Mn2TeO4 (P21/c)

The starting structure is that of Cu2SeO4 (P21/c), with Cu replaced by Mn, and Se replaced by Te.

VASP relaxed the atoms and the lattice in PBE+U, with PBE PAW potentials (O, Mn_pv, Te), a 520 eV cutoff, Gaussian smearing of 0.05 eV, U = 3.9 eV on Mn d and 4×4×3 k-points along the computed cell's own vectors. r2SCAN was run once at that geometry, with no U, from the same starting spins. The spins are collinear and spin–orbit coupling is left out, so no moment has an orbital part. An atom's moment is the part within a sphere round it, so the atoms' moments needn't add up to the cell's. In a test, such moments on V to Ni lay typically 0.2 to 0.4 μB from measured ordered moments. In a test, a search of spin orders like the one below ended with antiparallel spins for three in four known antiferromagnets, and with parallel ones for seven in eight ferromagnets.

Computing times, on virtual CPUs of a shared Intel Xeon server
Method | k-points | Work | Runs | Total CPU time
PBE+U (VASP) | 4×4×3 | 1 cell of 28 atoms, relaxed | 6 | 7 h
r2SCAN (VASP) | 4×4×3 | 1 cell of 28 atoms, fixed geometry | 1 | 2.4 h
A total includes any relaxation, mostly from another method's geometry, and further runs for band edges, spin states, other properties or references, whose cells and meshes can differ.

The PBE+U formation energy is against the pure elements, each relaxed by the same method but with no U on Mn. It includes the fitted corrections of Wang et al. (2021) that the Materials Project uses: −0.687 eV for each O and −1.668 eV for each Mn. In a test on known compounds, such values lay typically 0.05 eV per atom from measured enthalpies, and over 0.18 in one case of ten. It doesn't show whether the crystal is stable against other compounds.

The crystal is monoclinic, P21/c (No. 14), with a = 7.073 Å, b = 6.686 Å, c = 11.387 Å, β = 126.9°. These and the sites are of the conventional cell, and the computed one has 28 atoms.

Element | Site | Position | Spin moment in PBE+U (μB) | Spin moment in r2SCAN (μB)
O | 4e | 0.0738, 0.2877, 0.1127 | 0.00 | 0.00
O | 4e | 0.5867, 0.0696, 0.4029 | 0.01 | 0.02
O | 4e | 0.3507, 0.0084, 0.1025 | 0.01 | 0.00
O | 4e | 0.7381, 0.2295, 0.1715 | 0.00 | 0.00
Mn | 4e | 0.4766, 0.2876, 0.2252 | 4.61 | 4.51
Mn | 2a | 0, 0, 0 | −4.56 | −4.45
Mn | 2b | 1/2, 0, 0 | −4.55 | −4.44
Te | 4e | 0.8402, 0.4390, 0.1075 | 0.00 | 0.00

Net spin moment of the 28-atom cell: PBE+U gives 0.00 μB, r2SCAN gives 0.00 μB
Formation energy: PBE+U gives −1.760 eV/atom
Volume: PBE+U gives 15.37 Å³ per atom

In PBE+U the state given has antiparallel spins that cancel, and a gap at the computed k-points. Its spins started with sizes of 5 μB on Mn. The crystal was first relaxed from a start with parallel spins, and two other patterns of signs were then tried at that geometry. The lower lay 29 meV per atom of Mn below the first state, so it was relaxed in its turn and is the one given. The first had parallel spins, with a net moment of 40.00 μB for this cell. An order that wasn't tried may lie lower. The relaxation kept the symmetry of the atoms and their starting spins. Any distortions of under 0.02 Å were then averaged out.